Relaxed structures: ScPtNiSn

Films of ScPtNiSn with (110) faces were cut to different thicknesses. Each has the bulk's composition, and bare surfaces. The in-plane lattice was held at the bulk's, and all atoms relaxed.

ScPtNiSn (F-43m), relaxed in r2SCAN+rVV10:
{"group": "F-43m", "cell": {"a": 6.386}, "sites": [["Ni", "4c", 0.25, 0.25, 0.25], ["Pt", "4d", 0.25, 0.25, 0.75], ["Sc", "4a", 0, 0, 0], ["Sn", "4b", 0, 0, 0.5]]}

The (110) surface of ScPtNiSn (F-43m), 4.5 Å film, relaxed in r2SCAN:
8
Lattice="6.4095 0 0 0 4.5322 0 0 0 15.2531" pbc="T T F"
Sc 3.186 2.266 6.431
Sn 6.366 2.266 6.393
Pt 1.519 0 6.659
Ni 4.953 0 6.833
Ni 1.749 2.266 8.42
Pt 4.723 2.266 8.594
Sc 6.39 0 8.822
Sn 3.161 0 8.86

The (110) surface of ScPtNiSn (F-43m), 4.5 Å film, relaxed in PBEsol:
8
Lattice="6.3728 0 0 0 4.5062 0 0 0 15.2531" pbc="T T F"
Sc 3.173 2.253 6.434
Sn 6.331 2.253 6.388
Pt 1.512 0 6.666
Ni 4.916 0 6.838
Ni 1.73 2.253 8.415
Pt 4.698 2.253 8.587
Sc 6.359 0 8.819
Sn 3.144 0 8.865

The (110) surface of ScPtNiSn (F-43m), 4.5 Å film, relaxed in r2SCAN+rVV10:
8
Lattice="6.3858 0 0 0 4.5154 0 0 0 15.2531" pbc="T T F"
Sc 3.176 2.258 6.415
Sn 6.342 2.258 6.388
Pt 1.512 0 6.667
Ni 4.934 0 6.836
Ni 1.741 2.258 8.417
Pt 4.704 2.258 8.586
Sc 6.369 0 8.838
Sn 3.15 0 8.865

The (110) surface of ScPtNiSn (F-43m), 6.8 Å film, relaxed in r2SCAN:
12
Lattice="6.4095 0 0 0 4.5322 0 0 0 17.5062" pbc="T T F"
Sn 6.361 2.266 6.389
Sc 3.177 2.266 6.463
Pt 1.58 0 6.609
Ni 4.905 0 6.72
Sc 0.013 0 8.753
Sn 3.195 0 8.753
Ni 1.674 2.266 8.753
Pt 4.733 2.266 8.753
Ni 4.905 0 10.786
Pt 1.58 0 10.897
Sc 3.177 2.266 11.043
Sn 6.361 2.266 11.117

The (110) surface of ScPtNiSn (F-43m), 6.8 Å film, relaxed in PBEsol:
12
Lattice="6.3728 0 0 0 4.5062 0 0 0 17.5062" pbc="T T F"
Sn 6.33 2.253 6.407
Sc 3.164 2.253 6.474
Pt 1.572 0 6.611
Ni 4.866 0 6.733
Sc 0.016 0 8.753
Sn 3.174 0 8.753
Ni 1.658 2.253 8.753
Pt 4.713 2.253 8.753
Ni 4.866 0 10.773
Pt 1.572 0 10.895
Sc 3.164 2.253 11.032
Sn 6.33 2.253 11.099

The (110) surface of ScPtNiSn (F-43m), 6.8 Å film, relaxed in r2SCAN+rVV10:
12
Lattice="6.3858 0 0 0 4.5154 0 0 0 17.5062" pbc="T T F"
Sn 6.34 2.258 6.395
Sc 3.171 2.258 6.46
Pt 1.575 0 6.614
Ni 4.882 0 6.723
Sc 0.012 0 8.753
Sn 3.182 0 8.753
Ni 1.659 2.258 8.753
Pt 4.719 2.258 8.753
Ni 4.882 0 10.783
Pt 1.575 0 10.892
Sc 3.171 2.258 11.046
Sn 6.34 2.258 11.111

The (110) surface of ScPtNiSn (F-43m), 9.0 Å film, relaxed in r2SCAN:
16
Lattice="6.4095 0 0 0 4.5322 0 0 0 19.7593" pbc="T T F"
Sc 3.184 2.266 6.349
Sn 6.365 2.266 6.311
Pt 1.473 0 6.637
Ni 4.962 0 6.751
Ni 1.766 2.266 8.371
Pt 4.739 2.266 8.622
Sn 3.163 0 8.755
Sc 6.394 0 8.846
Sc 3.189 2.266 10.914
Sn 6.368 2.266 11.004
Pt 1.535 0 11.137
Ni 4.971 0 11.388
Ni 1.758 2.266 13.009
Pt 4.678 2.266 13.122
Sn 3.16 0 13.448
Sc 6.389 0 13.411

The (110) surface of ScPtNiSn (F-43m), 9.0 Å film, relaxed in PBEsol:
16
Lattice="6.3728 0 0 0 4.5062 0 0 0 19.7593" pbc="T T F"
Sn 6.336 2.253 6.34
Sc 3.162 2.253 6.396
Pt 1.5 0 6.663
Ni 4.911 0 6.778
Ni 1.699 2.253 8.47
Pt 4.725 2.253 8.629
Sn 3.161 0 8.793
Sc 6.37 0 8.839
Sc 3.184 2.253 10.92
Sn 6.348 2.253 10.967
Pt 1.539 0 11.13
Ni 4.885 0 11.29
Ni 1.724 2.253 12.981
Pt 4.687 2.253 13.096
Sn 3.149 0 13.419
Sc 6.348 0 13.363

The (110) surface of ScPtNiSn (F-43m), 9.0 Å film, relaxed in r2SCAN+rVV10:
16
Lattice="6.3858 0 0 0 4.5154 0 0 0 19.7593" pbc="T T F"
Sn 6.344 2.258 6.322
Sc 3.171 2.258 6.365
Pt 1.484 0 6.652
Ni 4.934 0 6.761
Ni 1.732 2.258 8.422
Pt 4.728 2.258 8.628
Sn 3.16 0 8.77
Sc 6.376 0 8.844
Sc 3.184 2.258 10.915
Sn 6.353 2.258 10.989
Pt 1.535 0 11.132
Ni 4.925 0 11.337
Ni 1.741 2.258 12.999
Pt 4.677 2.258 13.108
Sn 3.151 0 13.437
Sc 6.364 0 13.395
